Relaxed structures: Ge2SbSe3

In Ge2SbSe3, a fraction x of the Se atoms was replaced by Te. Every composition used one cell of 12 atoms with 6 of these sites, and the atoms and the lattice relaxed.

Ge2SbSe3 (P21/m), relaxed in rVV10:
{"group": "P2_1/m", "cell": {"a": 8.204, "b": 3.805, "c": 10.523, "beta": 92.39}, "sites": [["Ge", "2e", 0.0033, 0.75, 0.1466], ["Ge", "2e", 0.352, 0.75, 0.4567], ["Sb", "2e", 0.2696, 0.75, 0.7211], ["Se", "2e", 0.1558, 0.25, 0.4172], ["Se", "2e", 0.1857, 0.25, 0.0609], ["Se", "2e", 0.484, 0.25, 0.7876]]}

Ge2SbTeSe2 (Pm), relaxed in rVV10:
{"group": "Pm", "cell": {"a": 8.473, "b": 3.904, "c": 10.47, "beta": 91.74}, "sites": [["Ge", "1a", 0.0226, 0, 0.853], ["Ge", "1a", 0.6424, 0, 0.5386], ["Ge", "1b", 0.006, 0.5, 0.1549], ["Ge", "1b", 0.3652, 0.5, 0.4552], ["Sb", "1a", 0.7221, 0, 0.2733], ["Sb", "1b", 0.277, 0.5, 0.721], ["Se", "1a", 0.1822, 0, 0.0686], ["Se", "1a", 0.478, 0, 0.794], ["Se", "1b", 0.5169, 0.5, 0.2083], ["Se", "1b", 0.83, 0.5, 0.5751], ["Te", "1a", 0.1451, 0, 0.43], ["Te", "1b", 0.8124, 0.5, 0.9281]]}

Ge2SbTe2Se (Pm), relaxed in rVV10:
{"group": "Pm", "cell": {"a": 8.723, "b": 3.993, "c": 10.401, "beta": 92.02}, "sites": [["Ge", "1a", 0.0004, 0, 0.8427], ["Ge", "1a", 0.6382, 0, 0.5469], ["Ge", "1b", 0.3581, 0.5, 0.4586], ["Ge", "1b", 0.9695, 0.5, 0.148], ["Sb", "1a", 0.7286, 0, 0.2808], ["Sb", "1b", 0.272, 0.5, 0.7235], ["Se", "1a", 0.1744, 0, 0.43], ["Se", "1b", 0.8282, 0.5, 0.925], ["Te", "1a", 0.1745, 0, 0.079], ["Te", "1a", 0.4874, 0, 0.8117], ["Te", "1b", 0.5166, 0.5, 0.1865], ["Te", "1b", 0.8521, 0.5, 0.5672]]}

Ge4Sb2Te5Se (Pm), relaxed in rVV10:
{"group": "Pm", "cell": {"a": 8.817, "b": 4.047, "c": 10.404, "beta": 91.61}, "sites": [["Ge", "1a", 0.6339, 0, 0.5474], ["Ge", "1a", 0.9999, 0, 0.8404], ["Ge", "1b", 0.3697, 0.5, 0.4613], ["Ge", "1b", 0.9704, 0.5, 0.1446], ["Sb", "1a", 0.7277, 0, 0.2795], ["Sb", "1b", 0.2785, 0.5, 0.7252], ["Se", "1b", 0.8314, 0.5, 0.923], ["Te", "1a", 0.1621, 0, 0.4335], ["Te", "1a", 0.1734, 0, 0.0758], ["Te", "1a", 0.4895, 0, 0.8141], ["Te", "1b", 0.5203, 0.5, 0.1861], ["Te", "1b", 0.8433, 0.5, 0.5692]]}

Ge2SbTe3 (P21/m), relaxed in rVV10:
{"group": "P2_1/m", "cell": {"a": 8.819, "b": 4.077, "c": 10.611, "beta": 91.13}, "sites": [["Ge", "2e", 0.0221, 0.25, 0.8459], ["Ge", "2e", 0.3694, 0.75, 0.456], ["Sb", "2e", 0.2695, 0.75, 0.7158], ["Te", "2e", 0.1617, 0.25, 0.4313], ["Te", "2e", 0.1786, 0.25, 0.0795], ["Te", "2e", 0.476, 0.25, 0.8083]]}
